Relaxed structures: CaRuB

In CaRuB, a fraction x of the B atoms was replaced by C. Every composition used one cell of 12 atoms with 4 of these sites, and the atoms and the lattice relaxed.

CaRuB (P4/nmm), relaxed in r2SCAN (our DFT code):
{"group": "P4/nmm", "origin": 2, "cell": {"a": 4.001, "c": 8.03}, "sites": [["B", "2c", 0.25, 0.25, 0.0772], ["Ca", "2c", 0.25, 0.25, 0.7165], ["Ru", "2a", 0.25, 0.75, 0]]}

CaRuB (P4/nmm), relaxed in PBEsol (our DFT code):
{"group": "P4/nmm", "origin": 2, "cell": {"a": 3.983, "c": 7.879}, "sites": [["B", "2c", 0.25, 0.25, 0.0804], ["Ca", "2c", 0.25, 0.25, 0.7156], ["Ru", "2a", 0.25, 0.75, 0]]}

CaRuB (P4/nmm), relaxed in MS-PBEl (VASP):
{"group": "P4/nmm", "origin": 2, "cell": {"a": 4.006, "c": 8.109}, "sites": [["B", "2c", 0.25, 0.25, 0.9227], ["Ca", "2c", 0.25, 0.25, 0.2871], ["Ru", "2a", 0.25, 0.75, 0]]}

CaRuB (P4/nmm), relaxed in HSE06 (our DFT code):
{"group": "P4/nmm", "origin": 2, "cell": {"a": 4.013, "c": 8.017}, "sites": [["B", "2c", 0.25, 0.25, 0.9296], ["Ca", "2c", 0.25, 0.25, 0.2814], ["Ru", "2a", 0.25, 0.75, 0]]}

CaRuB (P4/nmm), relaxed in HISS (our DFT code):
{"group": "P4/nmm", "origin": 2, "cell": {"a": 4.023, "c": 8.047}, "sites": [["B", "2c", 0.25, 0.25, 0.0651], ["Ca", "2c", 0.25, 0.25, 0.7226], ["Ru", "2a", 0.25, 0.75, 0]]}

Ca4Ru4B3C (I4mm), relaxed in PBEsol (our DFT code):
{"group": "I4mm", "cell": {"a": 5.564, "c": 15.784}, "sites": [["B", "2a", 0, 0, 0.7038], ["B", "4b", 0, 0.5, 0.294], ["C", "2a", 0, 0, 0.2176], ["Ca", "2a", 0, 0, 0.3956], ["Ca", "2a", 0, 0, 0.8927], ["Ca", "4b", 0, 0.5, 0.1039], ["Ru", "8c", 0.2477, 0.2477, 0.2486]]}

Ca4Ru4B3C (I4mm), relaxed in HISS (our DFT code):
{"group": "I4mm", "cell": {"a": 5.619, "c": 16.062}, "sites": [["B", "2a", 0, 0, 0.7135], ["B", "4b", 0, 0.5, 0.2864], ["C", "2a", 0, 0, 0.2237], ["Ca", "2a", 0, 0, 0.3939], ["Ca", "2a", 0, 0, 0.8896], ["Ca", "4b", 0, 0.5, 0.106], ["Ru", "8c", 0.2463, 0.2463, 0.2486]]}

Ca2Ru2BC (P4mm), relaxed in r2SCAN (our DFT code):
{"group": "P4mm", "cell": {"a": 3.841, "c": 8.072}, "sites": [["B", "1a", 0, 0, 0.1036], ["C", "1b", 0.5, 0.5, 0.908], ["Ca", "1a", 0, 0, 0.7019], ["Ca", "1b", 0.5, 0.5, 0.295], ["Ru", "2c", 0, 0.5, 0.9957]]}

Ca2Ru2BC (P4mm), relaxed in PBEsol (our DFT code):
{"group": "P4mm", "cell": {"a": 3.825, "c": 7.929}, "sites": [["B", "1a", 0, 0, 0.1068], ["C", "1b", 0.5, 0.5, 0.9071], ["Ca", "1a", 0, 0, 0.7001], ["Ca", "1b", 0.5, 0.5, 0.2955], ["Ru", "2c", 0, 0.5, 0.9953]]}

Ca2Ru2BC (P4mm), relaxed in MS-PBEl (VASP):
{"group": "P4mm", "cell": {"a": 3.919, "c": 8.11}, "sites": [["B", "1a", 0, 0, 0.0937], ["C", "1b", 0.5, 0.5, 0.9291], ["Ca", "1a", 0, 0, 0.6989], ["Ca", "1b", 0.5, 0.5, 0.2909], ["Ru", "2c", 0, 0.5, 0.9937]]}

Ca2Ru2BC (P4mm), relaxed in HSE06 (our DFT code):
{"group": "P4mm", "cell": {"a": 3.911, "c": 8.001}, "sites": [["B", "1a", 0, 0, 0.0897], ["C", "1b", 0.5, 0.5, 0.9344], ["Ca", "1a", 0, 0, 0.7002], ["Ca", "1b", 0.5, 0.5, 0.2891], ["Ru", "2c", 0, 0.5, 0.9933]]}

Ca2Ru2BC (P4mm), relaxed in HISS (our DFT code):
{"group": "P4mm", "cell": {"a": 3.912, "c": 8.02}, "sites": [["B", "1a", 0, 0, 0.0854], ["C", "1b", 0.5, 0.5, 0.9384], ["Ca", "1a", 0, 0, 0.7007], ["Ca", "1b", 0.5, 0.5, 0.2882], ["Ru", "2c", 0, 0.5, 0.9936]]}

Ca4Ru4BC3 (I4mm), relaxed in PBEsol (our DFT code):
{"group": "I4mm", "cell": {"a": 5.313, "c": 15.95}, "sites": [["B", "2a", 0, 0, 0.8079], ["C", "2a", 0, 0, 0.3036], ["C", "4b", 0, 0.5, 0.1967], ["Ca", "2a", 0, 0, 0.0997], ["Ca", "2a", 0, 0, 0.6021], ["Ca", "4b", 0, 0.5, 0.3988], ["Ru", "8c", 0.2477, 0.2477, 0.2489]]}

Ca4Ru4BC3 (I4mm), relaxed in HISS (our DFT code):
{"group": "I4mm", "cell": {"a": 5.43, "c": 16.107}, "sites": [["B", "2a", 0, 0, 0.7985], ["C", "2a", 0, 0, 0.292], ["C", "4b", 0, 0.5, 0.2094], ["Ca", "2a", 0, 0, 0.1009], ["Ca", "2a", 0, 0, 0.6044], ["Ca", "4b", 0, 0.5, 0.3954], ["Ru", "8c", 0.2472, 0.2472, 0.2487]]}

CaRuC (P4/nmm), relaxed in r2SCAN (our DFT code):
{"group": "P4/nmm", "origin": 2, "cell": {"a": 3.759, "c": 8.089}, "sites": [["C", "2c", 0.25, 0.25, 0.8939], ["Ca", "2c", 0.25, 0.25, 0.2955], ["Ru", "2a", 0.25, 0.75, 0]]}

CaRuC (P4/nmm), relaxed in PBEsol (our DFT code):
{"group": "P4/nmm", "origin": 2, "cell": {"a": 3.737, "c": 7.96}, "sites": [["C", "2c", 0.25, 0.25, 0.1087], ["Ca", "2c", 0.25, 0.25, 0.7028], ["Ru", "2a", 0.25, 0.75, 0]]}

CaRuC (P4/nmm), relaxed in MS-PBEl (VASP):
{"group": "P4/nmm", "origin": 2, "cell": {"a": 3.767, "c": 8.195}, "sites": [["C", "2c", 0.25, 0.25, 0.1057], ["Ca", "2c", 0.25, 0.25, 0.704], ["Ru", "2a", 0.25, 0.75, 0]]}

CaRuC (P4/nmm), relaxed in HSE06 (our DFT code):
{"group": "P4/nmm", "origin": 2, "cell": {"a": 3.771, "c": 8.049}, "sites": [["C", "2c", 0.25, 0.25, 0.0994], ["Ca", "2c", 0.25, 0.25, 0.7052], ["Ru", "2a", 0.25, 0.75, 0]]}

CaRuC (P4/nmm), relaxed in HISS (our DFT code):
{"group": "P4/nmm", "origin": 2, "cell": {"a": 3.773, "c": 8.052}, "sites": [["C", "2c", 0.25, 0.25, 0.0955], ["Ca", "2c", 0.25, 0.25, 0.7075], ["Ru", "2a", 0.25, 0.75, 0]]}
